Relaxed structures: Na2H4NiSe2O10

In Na2H4NiSe2O10, one Se atom in 4 was replaced by Nb or Te. All runs used one cell of 38 atoms, in which the atoms and the lattice relaxed.

Nb substituting for Se in Na2H4NiSe2O10 (P-1), 1 in 4, spin-polarized, relaxed in HSE06:
38
Lattice="3.8724 5.6715 -0.0996 2.8364 -2.8283 -6.4598 -4.52 2.9122 -6.6478" pbc="T T T"
O 2.297 4.868 -11.586
H 1.609 4.188 -11.515
O 0.738 2.54 -10.865
H 2.287 5.668 -10.175
O -1.806 3.208 -9.227
H 0.927 3.229 -9.18
O 2.347 5.904 -9.209
O 3.837 2.858 -9.087
H 1.626 4.513 -8.634
O 0.967 3.818 -8.402
Na -0.978 5.257 -8.383
Na 0.639 -0.411 -8.211
Se 3.774 1.59 -8.086
Nb -1.897 1.853 -8.119
O 0.228 7.186 -7.518
O 2.277 1.345 -7.444
O -0.488 1.759 -6.982
O 4.819 1.735 -6.815
Ni 1.132 2.867 -6.601
Ni 6.612 2.774 -6.537
O -2.545 3.75 -6.464
O 2.95 4.027 -6.3
O 1.71 -1.406 -5.655
O -0.05 4.358 -5.735
Se -1.557 4.015 -5.146
Se 4.051 4.078 -5.077
Na 1.377 6.258 -4.914
Na 3.251 0.63 -4.832
O 1.322 1.932 -4.825
H 0.638 1.244 -4.694
O -0.14 -0.212 -4.157
O -1.555 2.748 -4.135
O 4.01 2.801 -4.093
H 1.313 2.469 -4.006
H -0.154 0.345 -2.46
O 1.346 3.012 -2.369
H 0.491 1.609 -1.792
O -0.203 0.915 -1.66

Nb substituting for Se in Na2H4NiSe2O10 (P-1), 1 in 4, spin-polarized, relaxed in PBEsol:
38
Lattice="3.8595 5.6021 -0.1102 2.8352 -2.786 -6.3858 -4.4825 2.8752 -6.559" pbc="T T T"
O 2.324 4.828 -11.4
H 1.634 4.119 -11.324
O 0.793 2.571 -10.714
H 2.296 5.521 -10.146
O -1.795 3.184 -9.147
H 0.953 3.166 -9.092
O 2.345 5.806 -9.123
O 3.831 2.858 -9.025
H 1.644 4.495 -8.54
O 0.975 3.772 -8.299
Na -0.949 5.177 -8.226
Na 0.633 -0.426 -8.074
Se 3.763 1.59 -7.999
Nb -1.872 1.817 -8.027
O 0.254 7.075 -7.405
O 2.246 1.33 -7.343
O -0.452 1.742 -6.864
O 4.816 1.73 -6.698
Ni 1.145 2.842 -6.525
Ni 6.6 2.77 -6.468
O -2.53 3.723 -6.407
O 2.92 3.996 -6.268
O 0.008 4.32 -5.697
O 1.737 -1.345 -5.598
Se -1.514 3.972 -5.073
Se 4.04 4.028 -5.021
Na 1.417 6.191 -4.933
Na 3.23 0.602 -4.824
O 1.332 1.92 -4.774
H 0.624 1.225 -4.645
O -0.152 -0.168 -4.085
O -1.514 2.702 -4.042
O 4.002 2.745 -4.022
H 1.317 2.464 -3.934
H -0.132 0.312 -2.465
O 1.346 2.939 -2.351
H 0.51 1.613 -1.785
O -0.203 0.903 -1.65

Nb substituting for Se in Na2H4NiSe2O10 (P-1), 1 in 4, spin-polarized, relaxed in r2SCAN:
38
Lattice="3.8485 5.6335 -0.079 2.8334 -2.8422 -6.4275 -4.4575 2.8465 -6.5541" pbc="T T T"
H 1.64 4.082 -11.351
O 2.349 4.746 -11.432
O 0.754 2.44 -10.72
H 2.333 5.538 -10.096
H 0.95 3.147 -9.088
O -1.779 3.168 -9.145
O 2.396 5.808 -9.123
O 3.819 2.843 -9.016
H 1.663 4.432 -8.547
O 0.983 3.751 -8.317
Na -0.938 5.159 -8.231
Na 0.658 -0.468 -8.11
Se 3.769 1.559 -8.022
Nb -1.854 1.784 -8.05
O 2.267 1.284 -7.375
O 0.248 7.067 -7.421
O -0.455 1.697 -6.876
O 4.804 1.702 -6.725
Ni 6.592 2.731 -6.483
Ni 1.15 2.815 -6.528
O -2.528 3.688 -6.385
O 2.934 3.975 -6.248
O -0.023 4.308 -5.675
O 1.732 -1.399 -5.61
Se -1.524 3.938 -5.057
Se 4.038 4.013 -5.007
Na 1.421 6.165 -4.881
Na 3.233 0.579 -4.843
O 1.339 1.889 -4.766
H 0.628 1.226 -4.637
O -0.155 -0.242 -4.094
O -1.495 2.655 -4.056
O 4.014 2.721 -4.031
H 1.341 2.434 -3.948
H -0.149 0.335 -2.448
O 1.374 3.001 -2.349
H 0.508 1.601 -1.784
O -0.206 0.922 -1.654
